Relaxed structures: SnSiO4

One point defect at a time was put into SnSiO4: H interstitial; F interstitial. The perfect cell has 24 atoms. Its lattice was held, and the atoms relaxed.

SnSiO4 (Cmmm), relaxed in vdW-DF3-opt2 (Quantum ESPRESSO):
{"group": "Cmmm", "cell": {"a": 6.294, "b": 6.46, "c": 2.973}, "sites": [["O", "4g", 0.2195, 0.5, 0], ["O", "4j", 0, 0.1772, 0.5], ["Si", "2a", 0, 0, 0], ["Sn", "2c", 0, 0.5, 0.5]]}

SnSiO4 (Cmmm), relaxed in r2SCAN+D3(BJ) (our DFT code):
{"group": "Cmmm", "cell": {"a": 6.236, "b": 6.404, "c": 2.94}, "sites": [["O", "4g", 0.2197, 0.5, 0], ["O", "4j", 0, 0.1777, 0.5], ["Si", "2a", 0, 0, 0], ["Sn", "2c", 0, 0.5, 0.5]]}

A neutral H interstitial in SnSiO4 (Cmmm), 24-atom cell, relaxed in r2SCAN (our DFT code):
25
Lattice="4.4195 0 4.4205 4.5412 0 -4.5402 -4.4804 5.8891 0.0598" pbc="T T T"
O 3.791 1.512 -3.708
O 1.364 2.92 -3.459
Sn 2.293 1.502 -2.267
Sn 2.18 4.401 -2.288
O 7.671 0.022 -1.287
O 3.359 2.954 -1.273
O 3.229 0 -1.239
O 5.217 1.364 -0.859
O 0.787 1.577 -0.838
O 0.749 4.386 -0.798
Si 0.033 0.139 -0.046
Si 4.389 2.73 0.043
Si 0.003 2.968 0.031
Si 0.014 5.831 0.028
O 3.818 4.358 0.698
O 3.666 1.407 0.852
O -0.746 4.431 0.898
O 1.266 0.041 1.15
O 1.34 5.885 1.169
O 1.28 2.979 1.264
Sn 2.415 4.442 2.099
Sn 2.143 1.476 2.288
H 0.127 4.591 2.707
O 3.118 2.966 3.255
O 0.772 4.729 3.423

A neutral H interstitial in SnSiO4 (Cmmm), 24-atom cell, relaxed in PBEsol (our DFT code):
25
Lattice="4.4337 0 4.4348 4.5492 0 -4.5481 -4.4914 5.9054 0.0567" pbc="T T T"
O 3.804 1.51 -3.702
O 1.372 2.936 -3.434
Sn 2.291 1.496 -2.265
Sn 2.178 4.425 -2.28
O 7.687 0.018 -1.285
O 3.31 2.967 -1.264
O 3.226 0 -1.219
O 5.23 1.4 -0.867
O 0.776 1.565 -0.844
O 0.74 4.407 -0.8
Si 0.024 0.124 -0.038
Si 4.424 2.772 0.017
Si 0.005 2.971 0.037
Si 0.01 5.865 0.039
O 3.842 4.394 0.699
O 3.698 1.428 0.848
O -0.732 4.445 0.933
O 1.288 0.035 1.137
O 1.301 2.986 1.247
O 1.348 5.901 1.172
Sn 2.432 4.45 2.111
Sn 2.166 1.484 2.28
H 0.119 4.586 2.655
O 3.123 2.975 3.287
O 0.749 4.665 3.424

A neutral H interstitial in SnSiO4 (Cmmm), 24-atom cell, relaxed in vdW-DF3-opt2 (Quantum ESPRESSO):
25
Lattice="4.4502 0 4.4512 4.5687 0 -4.5676 -4.5094 5.9452 0.0582" pbc="T T T"
O 3.825 1.525 -3.719
O 1.382 2.952 -3.458
Sn 2.307 1.506 -2.279
Sn 2.184 4.454 -2.294
O 7.71 0.02 -1.281
O 3.329 2.985 -1.268
O -1.268 5.944 -1.167
O 5.244 1.405 -0.87
O 0.781 1.58 -0.853
O 0.742 4.434 -0.804
Si 0.029 0.133 -0.046
Si 4.431 2.781 0.029
Si 0.006 2.993 0.036
Si 0.012 5.9 0.039
O 3.859 4.409 0.703
O 3.711 1.432 0.86
O -0.735 4.477 0.934
O 1.287 0.039 1.141
O 1.361 5.939 1.169
O 1.306 3.007 1.253
Sn 2.443 4.48 2.119
Sn 2.167 1.493 2.296
H 0.117 4.621 2.664
O 3.133 2.995 3.301
O 0.755 4.718 3.433

A neutral H interstitial in SnSiO4 (Cmmm), 24-atom cell, relaxed in r2SCAN+D3(BJ) (our DFT code):
25
Lattice="4.4089 0 4.4099 4.5285 0 -4.5275 -4.4687 5.8793 0.0588" pbc="T T T"
O 3.781 1.51 -3.695
O 1.365 2.915 -3.459
Sn 2.285 1.501 -2.26
Sn 2.17 4.393 -2.28
O 7.648 0.021 -1.279
O 3.351 2.951 -1.269
O 3.221 0.002 -1.234
O 5.203 1.361 -0.859
O 0.783 1.574 -0.837
O 0.745 4.379 -0.795
Si 0.031 0.137 -0.045
Si 4.38 2.728 0.041
Si 0.002 2.963 0.033
Si 0.015 5.823 0.029
O 3.811 4.351 0.699
O 3.659 1.406 0.852
O -0.744 4.426 0.9
O 1.262 0.041 1.146
O 1.339 5.876 1.164
O 1.278 2.974 1.258
Sn 2.409 4.435 2.096
Sn 2.139 1.473 2.282
H 0.124 4.578 2.695
O 3.11 2.961 3.251
O 0.769 4.717 3.412

A neutral F interstitial in SnSiO4 (Cmmm), 24-atom cell, spin-polarized, relaxed in r2SCAN (our DFT code):
25
Lattice="4.4195 0 4.4205 4.5412 0 -4.5402 -4.4804 5.8891 0.0598" pbc="T T T"
O 3.656 1.445 -3.678
O 1.386 2.964 -3.337
O 5.713 0.002 -3.231
Sn 2.366 4.454 -2.398
Sn 2.222 1.55 -2.13
O 3.247 3.048 -1.302
O 0.707 3.65 -1.26
O 3.25 0.06 -1.238
O 5.152 1.658 -0.808
O 0.769 1.396 -0.678
F 1.215 5.377 -0.59
Si 8.901 0.004 -0.102
Si -0.078 2.826 0.021
Si 4.454 3.061 -0.026
Si 4.414 0.26 0.082
O -0.722 4.488 0.708
O 3.573 1.617 0.823
O 3.602 4.471 0.777
O 1.168 3.003 1.261
O 5.556 0.13 1.457
Sn 2.056 1.5 2.288
Sn 2.166 4.474 2.271
O 3.249 0.05 3.074
O 2.954 2.924 3.315
O 0.708 4.481 3.743

A neutral F interstitial in SnSiO4 (Cmmm), 24-atom cell, spin-polarized, relaxed in PBEsol (our DFT code):
25
Lattice="4.4337 0 4.4348 4.5492 0 -4.5481 -4.4914 5.9054 0.0567" pbc="T T T"
O 3.661 1.448 -3.693
O 1.386 2.968 -3.35
O 5.716 0.001 -3.226
Sn 2.367 4.466 -2.403
Sn 2.228 1.555 -2.131
O 3.268 3.055 -1.317
O 0.714 3.663 -1.284
O 3.263 0.059 -1.243
O 5.164 1.653 -0.8
O 0.778 1.397 -0.67
F 1.238 5.383 -0.56
Si 8.918 0.005 -0.092
Si -0.066 2.841 0.005
Si 4.457 3.068 -0.023
Si 4.421 0.255 0.091
O -0.722 4.504 0.702
O 3.578 1.628 0.822
O 3.606 4.482 0.776
O 1.17 3.015 1.266
O 5.554 0.133 1.485
Sn 2.059 1.506 2.294
Sn 2.171 4.489 2.28
O 3.264 0.053 3.073
O 2.96 2.936 3.329
O 0.711 4.493 3.761

A neutral F interstitial in SnSiO4 (Cmmm), 24-atom cell, spin-polarized, relaxed in r2SCAN+D3(BJ) (our DFT code):
25
Lattice="4.4089 0 4.4099 4.5285 0 -4.5275 -4.4687 5.8793 0.0588" pbc="T T T"
O 3.644 1.442 -3.667
O 1.382 2.958 -3.33
O 5.694 0.001 -3.221
Sn 2.357 4.447 -2.39
Sn 2.218 1.547 -2.123
O 3.238 3.044 -1.296
O 0.698 3.649 -1.263
O 3.246 0.058 -1.234
O 5.138 1.653 -0.806
O 0.769 1.395 -0.675
F 1.222 5.365 -0.582
Si 8.878 0.004 -0.1
Si -0.08 2.823 0.021
Si 4.442 3.055 -0.025
Si 4.405 0.257 0.084
O -0.72 4.48 0.706
O 3.563 1.615 0.821
O 3.591 4.463 0.775
O 1.164 3 1.255
O 5.538 0.13 1.458
Sn 2.05 1.497 2.28
Sn 2.162 4.467 2.266
O 3.245 0.051 3.064
O 2.946 2.919 3.309
O 0.708 4.473 3.733
